Relaxed structures: CdSnO3

In CdSnO3, every Cd atom was replaced by Mg or Zn. Each began in the structure of CdSnO3, and the atoms and the lattice relaxed within its symmetry.

MgSnO3 (R32), held on the lattice of CdSnO3, relaxed in PBEsol (VASP):
{"group": "R32", "cell": {"a": 5.581, "c": 14.418}, "sites": [["Mg", "6c", 0, 0, 0.11], ["O", "9d", 0, 0.6868, 0], ["O", "9e", 0, 0.2871, 0.5], ["Sn", "6c", 0, 0, 0.3972]]}
